Computed properties of Ba2CoSi (R3m)

This crystal was built from Ba2PtGa (R3m) by replacing Pt by Co, then replacing Ga by Si.

How was it computed?
Structure relaxed by r2SCAN in our DFT code. Also run on that structure: PBEsol+SOC (VASP). Relaxed separately: the hybrid HSE06 (our DFT code) and PBEsol (our DFT code).

Computing times, on virtual CPUs of a shared AMD EPYC server
Method | k-points | One run
r2SCAN (our DFT code) | 10×10×10 | 2 min on 1 CPU
PBEsol (our DFT code) | 10×10×10 | 65 s on 1 CPU
PBEsol+SOC (VASP) | 10×10×10 | not given
r2SCAN+rVV10 (our DFT code) | 10×10×10 | 62 s on 1 CPU
HSE06 (our DFT code) | 8×8×8 | 59 s on 6 CPUs
One run is the wall time to compute the 4-atom cell from scratch, at fixed geometry with those k-points, plus any analysis of its bands, orbitals and charges, which differs between methods.

The properties listed below are for a state with no moment on Co. The Fermi velocity is from interpolated bands, which at times puts it 10 to 20% too low. HSE06 tends to make a metal's bands too wide and its moments too large, so a GGA is often nearer to measurement. The density of states is a broadened average over interpolated bands, and can be 20% or more from the value at the Fermi level itself.

Where are the atoms?
data_Ba2CoSi
_symmetry_space_group_name_H-M 'R3m'
_symmetry_Int_Tables_number 160
_cell_length_a 4.136
_cell_length_b 4.136
_cell_length_c 27.09
_cell_angle_alpha 90
_cell_angle_beta 90
_cell_angle_gamma 120
loop_
_atom_site_label
_atom_site_fract_x
_atom_site_fract_y
_atom_site_fract_z
Si1 0 0 0.7496
Ba1 0 0 0.0006
Ba2 0 0 0.1653
Co1 0 0 0.4162

What does the calculation predict?
Property | Method and value
Formation energy (eV/atom) | r2SCAN gives −0.124, HSE06 gives 0.049, PBEsol gives −0.223
Volume per atom (Å³) | r2SCAN gives 33.44, HSE06 gives 33.84, PBEsol gives 31.74
Bulk modulus (GPa) | PBEsol gives 20
Density of states at E_F (states/eV per atom) | r2SCAN gives 1.12, HSE06 gives 0.88, PBEsol gives 1.18, PBEsol+SOC gives 1.21
Shear modulus (GPa) | PBEsol gives 6
Highest phonon at Γ (cm⁻¹) | r2SCAN gives 286, HSE06 gives 273, PBEsol gives 308
Mean Fermi velocity (10⁵ m/s) | r2SCAN gives 2.2, HSE06 gives 2.6, PBEsol gives 2.2

It has no band gap in r2SCAN. It has none in HSE06 either.

What is known of its stability?
At 0 K, r2SCAN finds no imaginary vibration at the zone centre, though HSE06 finds it unstable, with imaginary vibration at the zone centre (down to 61i cm⁻¹).